Relaxed structures: HfZrO4

The crystal structure of HfZrO4 was changed from P4/nbm to Pban or P21212. The composition was held, and the atoms and the lattice relaxed within each structure's symmetry.

HfZrO4 (P4/nbm), unstable to distortion according to a learned potential, relaxed in PBE (VASP):
{"group": "P4/nbm", "origin": 2, "cell": {"a": 5.134, "c": 5.105}, "sites": [["Hf", "2a", 0.25, 0.25, 0], ["O", "8m", 0.0316, 0.5316, 0.2421], ["Zr", "2d", 0.25, 0.75, 0.5]]}

HfZrO4 (P4/nbm), unstable to distortion according to a learned potential, relaxed in RPBE (SIESTA):
{"group": "P4/nbm", "origin": 2, "cell": {"a": 5.187, "c": 5.148}, "sites": [["Hf", "2a", 0.25, 0.25, 0], ["O", "8m", 0.0336, 0.5336, 0.242], ["Zr", "2d", 0.25, 0.75, 0.5]]}

HfZrO4 (Pban), relaxed in r2SCAN (VASP):
{"group": "Pban", "origin": 2, "cell": {"a": 5.069, "b": 5.198, "c": 5.065}, "sites": [["Hf", "2a", 0.25, 0.25, 0], ["O", "8m", 0.007, 0.0524, 0.2495], ["Zr", "2c", 0.25, 0.75, 0.5]]}

HfZrO4 (Pban), relaxed in RPBE (SIESTA):
{"group": "Pban", "origin": 2, "cell": {"a": 5.143, "b": 5.332, "c": 5.143}, "sites": [["Hf", "2a", 0.25, 0.25, 0], ["O", "8m", 0.0019, 0.0599, 0.2491], ["Zr", "2c", 0.25, 0.75, 0.5]]}

HfZrO4 (P21212), relaxed in PBE (VASP):
{"group": "P2_12_12", "cell": {"a": 4.949, "b": 5.263, "c": 5.793}, "sites": [["Hf", "2a", 0, 0, 0.0719], ["O", "4c", 0.2224, 0.8293, 0.3564], ["O", "4c", 0.2267, 0.3262, 0.1403], ["Zr", "2b", 0, 0.5, 0.4292]]}

HfZrO4 (P21212), relaxed in RPBE (SIESTA):
{"group": "P2_12_12", "cell": {"a": 4.986, "b": 5.303, "c": 5.839}, "sites": [["Hf", "2a", 0, 0, 0.071], ["O", "4c", 0.2223, 0.8285, 0.357], ["O", "4c", 0.2261, 0.3263, 0.1407], ["Zr", "2b", 0, 0.5, 0.4305]]}
